Relaxed structures: InGaAlSb3

The crystal structure of InGaAlSb3 was changed from Cm (form 1) to Imm2 or Cm (form 2). The composition was held, and the atoms and the lattice relaxed within each structure's symmetry.

InGaAlSb3 (Cm), started as Cm (form 1), relaxed in LDA (CP2K):
{"group": "Cm", "cell": {"a": 7.594, "b": 13.16, "c": 7.601, "beta": 109.32}, "sites": [["Al", "2a", 0.3318, 0, 0.0029], ["Al", "2a", 0.332, 0.5, 0.5034], ["Ga", "4b", 0.3318, 0.3356, 0.0024], ["In", "4b", 0.333, 0.1678, 0.5042], ["Sb", "2a", 0.4564, 0.5, 0.8754], ["Sb", "2a", 0.467, 0, 0.3702], ["Sb", "4b", 0.4484, 0.3408, 0.368], ["Sb", "4b", 0.4617, 0.1683, 0.8919]]}
